Relaxed structures: GaAlB3N5

Hydrostatic pressure was applied to GaAlB3N5. The atoms and the lattice relaxed at each pressure.

GaAlB3N5 (R3m), relaxed in r2SCAN (VASP):
{"group": "R3m", "cell": {"a": 2.809, "c": 34.551}, "sites": [["Al", "3a", 0, 0, 0.2055], ["B", "3a", 0, 0, 0.0011], ["B", "3a", 0, 0, 0.3941], ["B", "3a", 0, 0, 0.6082], ["Ga", "3a", 0, 0, 0.7955], ["N", "3a", 0, 0, 0.0453], ["N", "3a", 0, 0, 0.2597], ["N", "3a", 0, 0, 0.4376], ["N", "3a", 0, 0, 0.6525], ["N", "3a", 0, 0, 0.8505]]}

GaAlB3N5 (R3m), at 5 GPa, relaxed in r2SCAN (VASP):
{"group": "R3m", "cell": {"a": 2.791, "c": 34.393}, "sites": [["Al", "3a", 0, 0, 0.7944], ["B", "3a", 0, 0, 0.3918], ["B", "3a", 0, 0, 0.606], ["B", "3a", 0, 0, 0.999], ["Ga", "3a", 0, 0, 0.2044], ["N", "3a", 0, 0, 0.1495], ["N", "3a", 0, 0, 0.3475], ["N", "3a", 0, 0, 0.5625], ["N", "3a", 0, 0, 0.7402], ["N", "3a", 0, 0, 0.9547]]}

GaAlB3N5 (R3m), at 5 GPa, relaxed in PBEsol (VASP):
{"group": "R3m", "cell": {"a": 2.782, "c": 34.412}, "sites": [["Al", "3a", 0, 0, 0.7943], ["B", "3a", 0, 0, 0.3917], ["B", "3a", 0, 0, 0.6062], ["B", "3a", 0, 0, 0.999], ["Ga", "3a", 0, 0, 0.2044], ["N", "3a", 0, 0, 0.1498], ["N", "3a", 0, 0, 0.3473], ["N", "3a", 0, 0, 0.5627], ["N", "3a", 0, 0, 0.7399], ["N", "3a", 0, 0, 0.9547]]}

GaAlB3N5 (R3m), at 10 GPa, relaxed in r2SCAN (VASP):
{"group": "R3m", "cell": {"a": 2.774, "c": 34.246}, "sites": [["Al", "3a", 0, 0, 0.7943], ["B", "3a", 0, 0, 0.3919], ["B", "3a", 0, 0, 0.6061], ["B", "3a", 0, 0, 0.999], ["Ga", "3a", 0, 0, 0.2043], ["N", "3a", 0, 0, 0.1495], ["N", "3a", 0, 0, 0.3475], ["N", "3a", 0, 0, 0.5626], ["N", "3a", 0, 0, 0.7402], ["N", "3a", 0, 0, 0.9547]]}

GaAlB3N5 (R3m), at 10 GPa, relaxed in PBEsol (VASP):
{"group": "R3m", "cell": {"a": 2.765, "c": 34.261}, "sites": [["Al", "3a", 0, 0, 0.7942], ["B", "3a", 0, 0, 0.3918], ["B", "3a", 0, 0, 0.6063], ["B", "3a", 0, 0, 0.9991], ["Ga", "3a", 0, 0, 0.2043], ["N", "3a", 0, 0, 0.1498], ["N", "3a", 0, 0, 0.3473], ["N", "3a", 0, 0, 0.5627], ["N", "3a", 0, 0, 0.7398], ["N", "3a", 0, 0, 0.9547]]}

GaAlB3N5 (R3m), at 20 GPa, relaxed in r2SCAN (VASP):
{"group": "R3m", "cell": {"a": 2.743, "c": 33.976}, "sites": [["Al", "3a", 0, 0, 0.7941], ["B", "3a", 0, 0, 0.3919], ["B", "3a", 0, 0, 0.6063], ["B", "3a", 0, 0, 0.9991], ["Ga", "3a", 0, 0, 0.2041], ["N", "3a", 0, 0, 0.1495], ["N", "3a", 0, 0, 0.3475], ["N", "3a", 0, 0, 0.5627], ["N", "3a", 0, 0, 0.7401], ["N", "3a", 0, 0, 0.9548]]}

GaAlB3N5 (R3m), at 20 GPa, relaxed in PBEsol (VASP):
{"group": "R3m", "cell": {"a": 2.733, "c": 33.987}, "sites": [["Al", "3a", 0, 0, 0.2061], ["B", "3a", 0, 0, 0.0008], ["B", "3a", 0, 0, 0.3935], ["B", "3a", 0, 0, 0.6082], ["Ga", "3a", 0, 0, 0.7958], ["N", "3a", 0, 0, 0.0453], ["N", "3a", 0, 0, 0.2603], ["N", "3a", 0, 0, 0.4371], ["N", "3a", 0, 0, 0.6527], ["N", "3a", 0, 0, 0.8502]]}
